Relaxed structures: Cs4Sb2O5

In Cs4Sb2O5, a fraction x of the Sb atoms was replaced by Bi. Every composition used one cell of 11 atoms with 2 of these sites, and the atoms and the lattice relaxed.

Cs4Sb2O5 (Cm), relaxed in HSE06 (VASP):
{"group": "Cm", "cell": {"a": 10.84, "b": 7.009, "c": 8.21, "beta": 99.14}, "sites": [["Cs", "2a", 0.0063, 0, 0.5075], ["Cs", "2a", 0.1684, 0.5, 0.6525], ["Cs", "2a", 0.333, 0, 0.3518], ["Cs", "2a", 0.4996, 0.5, 0.0025], ["O", "2a", 0.0436, 0.5, 0.957], ["O", "4b", 0.0793, 0.2878, 0.2823], ["O", "4b", 0.3823, 0.2116, 0.6951], ["Sb", "2a", 0.1484, 0.5, 0.1808], ["Sb", "2a", 0.3662, 0, 0.8375]]}

Cs4Sb2O5 (Cm), relaxed in r2SCAN (VASP):
{"group": "Cm", "cell": {"a": 10.701, "b": 6.973, "c": 8.196, "beta": 99.47}, "sites": [["Cs", "2a", 0.0074, 0, 0.5091], ["Cs", "2a", 0.1648, 0.5, 0.6506], ["Cs", "2a", 0.3315, 0, 0.3498], ["Cs", "2a", 0.5, 0.5, 0.9995], ["O", "2a", 0.0423, 0.5, 0.9584], ["O", "4b", 0.0832, 0.2869, 0.2844], ["O", "4b", 0.3808, 0.2121, 0.6947], ["Sb", "2a", 0.1525, 0.5, 0.1809], ["Sb", "2a", 0.3621, 0, 0.8377]]}

Cs4Sb2O5 (Cm), relaxed in LAK (VASP):
{"group": "Cm", "cell": {"a": 10.715, "b": 7.006, "c": 8.215, "beta": 99.15}, "sites": [["Cs", "2a", 0.0006, 0, 0.999], ["Cs", "2a", 0.0072, 0, 0.509], ["Cs", "2a", 0.1648, 0.5, 0.6498], ["Cs", "2a", 0.3312, 0, 0.3503], ["O", "2a", 0.0403, 0.5, 0.959], ["O", "4b", 0.0861, 0.287, 0.284], ["O", "4b", 0.3791, 0.212, 0.6959], ["Sb", "2a", 0.1538, 0.5, 0.1781], ["Sb", "2a", 0.3603, 0, 0.8391]]}

Cs4Sb2O5 (Cm), relaxed in optB88-vdW (SIESTA):
{"group": "Cm", "cell": {"a": 10.543, "b": 6.972, "c": 8.246, "beta": 98.72}, "sites": [["Cs", "2a", 0.0128, 0, 0.5173], ["Cs", "2a", 0.1616, 0.5, 0.6436], ["Cs", "2a", 0.3326, 0, 0.352], ["Cs", "2a", 0.4998, 0.5, 0.0005], ["O", "2a", 0.0534, 0.5, 0.9495], ["O", "4b", 0.0822, 0.2792, 0.2851], ["O", "4b", 0.3733, 0.218, 0.6929], ["Sb", "2a", 0.1582, 0.5, 0.1832], ["Sb", "2a", 0.3592, 0, 0.842]]}

Cs4BiSbO5 (Cm), relaxed in PBEsol (VASP):
{"group": "Cm", "cell": {"a": 10.57, "b": 6.955, "c": 8.205, "beta": 99.17}, "sites": [["Bi", "2a", 0.3645, 0, 0.8482], ["Cs", "2a", 0.0061, 0, 0.5076], ["Cs", "2a", 0.1643, 0.5, 0.6432], ["Cs", "2a", 0.3317, 0, 0.3602], ["Cs", "2a", 0.4966, 0.5, 0.0034], ["O", "2a", 0.0646, 0.5, 0.9545], ["O", "4b", 0.0748, 0.2842, 0.2789], ["O", "4b", 0.378, 0.2215, 0.6906], ["Sb", "2a", 0.1554, 0.5, 0.1878]]}

Cs4BiSbO5 (Cm), relaxed in LAK (VASP):
{"group": "Cm", "cell": {"a": 10.727, "b": 7.041, "c": 8.291, "beta": 98.62}, "sites": [["Bi", "2a", 0.3602, 0, 0.8498], ["Cs", "2a", 0.005, 0, 0.5052], ["Cs", "2a", 0.162, 0.5, 0.6441], ["Cs", "2a", 0.3312, 0, 0.3592], ["Cs", "2a", 0.4989, 0.5, 0.9998], ["O", "2a", 0.0572, 0.5, 0.9587], ["O", "4b", 0.0823, 0.2873, 0.2792], ["O", "4b", 0.3765, 0.2201, 0.6936], ["Sb", "2a", 0.1567, 0.5, 0.1818]]}

Cs4BiSbO5 (Cm), relaxed in optB88-vdW (SIESTA):
{"group": "Cm", "cell": {"a": 10.52, "b": 7.017, "c": 8.321, "beta": 98.82}, "sites": [["Bi", "2a", 0.3605, 0, 0.8502], ["Cs", "2a", 0.0111, 0, 0.5137], ["Cs", "2a", 0.1598, 0.5, 0.6401], ["Cs", "2a", 0.3317, 0, 0.3587], ["Cs", "2a", 0.4977, 0.5, 0.0009], ["O", "2a", 0.0692, 0.5, 0.9517], ["O", "4b", 0.0766, 0.2799, 0.28], ["O", "4b", 0.3727, 0.2253, 0.6899], ["Sb", "2a", 0.1601, 0.5, 0.189]]}

Cs4Bi2O5 (Cm), unstable to distortion according to a learned potential, relaxed in PBEsol (VASP):
{"group": "Cm", "cell": {"a": 10.574, "b": 6.988, "c": 8.306, "beta": 99.01}, "sites": [["Bi", "2a", 0.1575, 0.5, 0.1892], ["Bi", "2a", 0.3649, 0, 0.8439], ["Cs", "2a", 0.016, 0, 0.5196], ["Cs", "2a", 0.1657, 0.5, 0.6421], ["Cs", "2a", 0.335, 0, 0.364], ["Cs", "2a", 0.4999, 0.5, 0.0057], ["O", "2a", 0.064, 0.5, 0.944], ["O", "4b", 0.0675, 0.2759, 0.2805], ["O", "4b", 0.3753, 0.2211, 0.6873]]}

Cs4Bi2O5 (Cm), unstable to distortion according to a learned potential, relaxed in r2SCAN (VASP):
{"group": "Cm", "cell": {"a": 10.701, "b": 7.049, "c": 8.374, "beta": 99.17}, "sites": [["Bi", "2a", 0.1578, 0.5, 0.1874], ["Bi", "2a", 0.364, 0, 0.8441], ["Cs", "2a", 0.0004, 0, 0.0022], ["Cs", "2a", 0.0137, 0, 0.5171], ["Cs", "2a", 0.1644, 0.5, 0.6435], ["Cs", "2a", 0.334, 0, 0.3617], ["O", "2a", 0.0597, 0.5, 0.947], ["O", "4b", 0.0708, 0.2789, 0.2808], ["O", "4b", 0.3765, 0.2187, 0.6898]]}

Cs4Bi2O5 (Cm), unstable to distortion according to a learned potential, relaxed in LAK (VASP):
{"group": "Cm", "cell": {"a": 10.699, "b": 7.086, "c": 8.418, "beta": 98.66}, "sites": [["Bi", "2a", 0.1601, 0.5, 0.1849], ["Bi", "2a", 0.3619, 0, 0.8461], ["Cs", "2a", 0.0014, 0, 0.0013], ["Cs", "2a", 0.0143, 0, 0.5184], ["Cs", "2a", 0.1633, 0.5, 0.6415], ["Cs", "2a", 0.3336, 0, 0.3627], ["O", "2a", 0.0592, 0.5, 0.9462], ["O", "4b", 0.0736, 0.2775, 0.2807], ["O", "4b", 0.3737, 0.2194, 0.6907]]}

Cs4Bi2O5 (Cm), unstable to distortion according to a learned potential, relaxed in optB88-vdW (SIESTA):
{"group": "Cm", "cell": {"a": 10.481, "b": 7.066, "c": 8.44, "beta": 99.11}, "sites": [["Bi", "2a", 0.1624, 0.5, 0.1928], ["Bi", "2a", 0.3633, 0, 0.8466], ["Cs", "2a", 0.0185, 0, 0.524], ["Cs", "2a", 0.161, 0.5, 0.6386], ["Cs", "2a", 0.3329, 0, 0.3618], ["Cs", "2a", 0.4999, 0.5, 0.0021], ["O", "2a", 0.0726, 0.5, 0.9416], ["O", "4b", 0.0679, 0.2704, 0.281], ["O", "4b", 0.3711, 0.2243, 0.6874]]}
